Computed properties of Sr2PdCuAs2 (P-6m2)

The starting structure is a calculated one from the Open Quantum Materials Database.

How was it computed?
The geometry is from r2SCAN (our DFT code, 500 eV cutoff) under symmetry constraints. Values from PBEsol (our DFT code) and the machine-learned potential MACE-MPA-0 follow a separate relaxation.

Computing times, on virtual CPUs of a shared AMD EPYC server
Method | k-points | One run
r2SCAN (our DFT code) | 10×10×4 | 62 s on 1 CPU
r2SCAN (VASP) | 10×10×4 | not given
PBEsol (our DFT code) | 10×10×4 | 42 s on 1 CPU
r2SCAN+rVV10 (our DFT code) | 10×10×4 | 46 s on 1 CPU
r2SCAN-L (VASP) | 10×10×4 | not given
HSEsol (our DFT code) | 10×10×4 | 1.7 min on 8 CPUs
HSE06 (our DFT code) | 10×10×4 | 91 s on 8 CPUs
MACE-MPA-0 | n/a | under 1 s on 1 CPU
One run is the wall time to compute the 6-atom cell from scratch, at fixed geometry with those k-points, plus any analysis of its bands, orbitals and charges, which differs between methods.

The density of states is a broadened average over interpolated bands, and can be 20% or more from the value at the Fermi level itself.

Where are the atoms?
data_Sr2PdCuAs2
_symmetry_space_group_name_H-M 'P-6m2'
_symmetry_Int_Tables_number 187
_cell_length_a 4.263
_cell_length_b 4.263
_cell_length_c 8.801
_cell_angle_alpha 90
_cell_angle_beta 90
_cell_angle_gamma 120
loop_
_atom_site_label
_atom_site_fract_x
_atom_site_fract_y
_atom_site_fract_z
Cu1 0.6667 0.3333 0.5
As1 0.3333 0.6667 0.5
As2 0.6667 0.3333 0
Sr1 0 0 0.249
Pd1 0.3333 0.6667 0

What does the calculation predict?
Formation energy (eV/atom): r2SCAN gives −1.026, PBEsol gives −0.894, MACE-MPA-0 gives −0.889
Volume per atom (Å³): r2SCAN gives 23.08, PBEsol gives 22.44, MACE-MPA-0 gives 23.50
Bulk modulus (GPa): PBEsol gives 68, MACE-MPA-0 gives 60
Density of states at E_F (states/eV per atom): r2SCAN gives 0.23, PBEsol gives 0.28
Shear modulus (GPa): PBEsol gives 37, MACE-MPA-0 gives 32
Debye temperature from elasticity (K): PBEsol gives 291, MACE-MPA-0 gives 272

It has no band gap in r2SCAN, and the states at the Fermi level are mainly As p and Pd d. It has none in HSEsol or HSE06 either.

What is known of its stability?
At 0 K, PBEsol finds no imaginary vibration at the zone centre.